Relaxed structures: TaMo2SnS8

One point defect at a time was put into TaMo2SnS8: S vacancy (site 4 of 4); Mo vacancy. The perfect cell has 36 atoms. Its lattice was held, and the atoms relaxed.

TaMo2SnS8 (P-6m2), relaxed in r2SCAN+rVV10 (VASP):
{"group": "P-6m2", "cell": {"a": 3.316, "c": 24.579}, "sites": [["Mo", "2i", "2/3", "1/3", 0.2502], ["S", "2g", 0, 0, 0.1887], ["S", "2g", 0, 0, 0.3118], ["S", "2i", "2/3", "1/3", 0.0667], ["S", "2i", "2/3", "1/3", 0.4367], ["Sn", "1a", 0, 0, 0], ["Ta", "1b", 0, 0, 0.5]]}

TaMo2SnS8 (P-6m2), relaxed in rev-vdW-DF2 (VASP):
{"group": "P-6m2", "cell": {"a": 3.314, "c": 24.328}, "sites": [["Mo", "2i", "2/3", "1/3", 0.25], ["S", "2g", 0, 0, 0.1874], ["S", "2g", 0, 0, 0.3125], ["S", "2i", "2/3", "1/3", 0.0684], ["S", "2i", "2/3", "1/3", 0.4355], ["Sn", "1a", 0, 0, 0], ["Ta", "1b", 0, 0, 0.5]]}

A neutral S vacancy (site 4 of 4) in TaMo2SnS8 (P-6m2), 36-atom cell, relaxed in r2SCAN+rVV10 (VASP):
{"group": "P31m", "cell": {"a": 5.744, "c": 24.579}, "sites": [["Mo", "1a", 0, 0, 0.2506], ["Mo", "1a", 0, 0, 0.7501], ["Mo", "2b", "1/3", "2/3", 0.2508], ["Mo", "2b", "1/3", "2/3", 0.7499], ["S", "1a", 0, 0, 0.0673], ["S", "1a", 0, 0, 0.5404], ["S", "1a", 0, 0, 0.9339], ["S", "2b", "1/3", "2/3", 0.0673], ["S", "2b", "1/3", "2/3", 0.4354], ["S", "2b", "1/3", "2/3", 0.5681], ["S", "2b", "1/3", "2/3", 0.9339], ["S", "3c", 0, 0.6665, 0.8116], ["S", "3c", 0, 0.6665, 0.1891], ["S", "3c", 0, 0.6672, 0.3123], ["S", "3c", 0, 0.6673, 0.6884], ["Sn", "3c", 0, 0.6667, 0.0006], ["Ta", "3c", 0, 0.6251, 0.5019]]}

A neutral S vacancy (site 4 of 4) in TaMo2SnS8 (P-6m2), 36-atom cell, relaxed in rev-vdW-DF2 (VASP):
{"group": "P31m", "cell": {"a": 5.74, "c": 24.328}, "sites": [["Mo", "1a", 0, 0, 0.2498], ["Mo", "1a", 0, 0, 0.7508], ["Mo", "2b", "1/3", "2/3", 0.2499], ["Mo", "2b", "1/3", "2/3", 0.7507], ["S", "1a", 0, 0, 0.0686], ["S", "1a", 0, 0, 0.5422], ["S", "1a", 0, 0, 0.932], ["S", "2b", "1/3", "2/3", 0.0686], ["S", "2b", "1/3", "2/3", 0.4345], ["S", "2b", "1/3", "2/3", 0.5695], ["S", "2b", "1/3", "2/3", 0.932], ["S", "3c", 0, 0.6665, 0.1873], ["S", "3c", 0, 0.6665, 0.8133], ["S", "3c", 0, 0.6672, 0.3125], ["S", "3c", 0, 0.6672, 0.6881], ["Sn", "3c", 0, 0.6667, 0.0003], ["Ta", "3c", 0, 0.6255, 0.5022]]}

A neutral Mo vacancy in TaMo2SnS8 (P-6m2), 36-atom cell, relaxed in r2SCAN+rVV10 (VASP):
35
Lattice="0 5.7441 0 -4.9746 -2.8721 0 0 0 24.5794" pbc="T T T"
S -1.672 -0.954 1.615
S -3.33 1.918 1.614
S -0.013 1.918 1.61
S -3.33 0.003 4.656
S -0.013 0.003 4.656
S -1.672 2.875 4.656
Mo -1.672 -0.954 6.169
Mo -3.33 1.918 6.169
Mo -0.013 1.918 6.169
S -3.33 0.003 7.682
S -0.014 0.003 7.682
S -1.672 2.875 7.682
S -1.672 -0.954 10.775
S -3.33 1.918 10.775
S -0.013 1.918 10.777
Ta -3.33 0.003 12.334
Ta -0.013 0.003 12.334
Ta -1.672 2.875 12.334
S -1.672 -0.954 13.888
S -3.33 1.918 13.889
S -0.013 1.918 13.895
S -3.179 0.01 16.96
S -1.753 3.002 16.96
S -0.083 5.613 16.96
Mo -3.33 1.918 18.1
Mo -1.672 -0.954 18.761
S -3.25 0.123 19.91
S -4.924 2.746 19.91
S -1.815 2.884 19.91
S -1.672 -0.954 22.911
S -3.33 1.918 22.913
S -0.013 1.918 22.906
Sn -3.329 0.002 24.55
Sn -0.014 0.003 24.55
Sn -1.671 2.876 24.55

A neutral Mo vacancy in TaMo2SnS8 (P-6m2), 36-atom cell, relaxed in rev-vdW-DF2 (VASP):
35
Lattice="0 5.7405 0 -4.9714 -2.8702 0 0 0 24.3282" pbc="T T T"
S -1.671 -0.954 1.622
S -3.328 1.916 1.618
S -0.013 1.916 1.614
S -3.328 0.003 4.569
S -0.013 0.003 4.569
S -1.671 2.873 4.569
Mo -1.671 -0.954 6.091
Mo -3.328 1.916 6.091
Mo -0.013 1.916 6.091
S -3.328 0.003 7.615
S -0.014 0.003 7.615
S -1.67 2.873 7.615
S -1.671 -0.954 10.653
S -3.328 1.916 10.652
S -0.013 1.916 10.655
Ta -3.328 0.004 12.224
Ta -0.013 0.003 12.224
Ta -1.671 2.873 12.224
S -1.671 -0.954 13.791
S -3.328 1.916 13.791
S -0.013 1.916 13.798
S -3.192 0.001 16.79
S -1.737 2.992 16.79
S -0.083 5.627 16.79
Mo -3.328 1.916 17.944
Mo -1.671 -0.954 18.582
S -3.265 0.109 19.749
S -4.924 2.766 19.749
S -1.794 2.875 19.749
S -1.671 -0.954 22.611
S -3.328 1.916 22.608
S -0.013 1.916 22.606
Sn -3.327 0.002 24.277
Sn -0.015 0.002 24.277
Sn -1.67 2.875 24.277
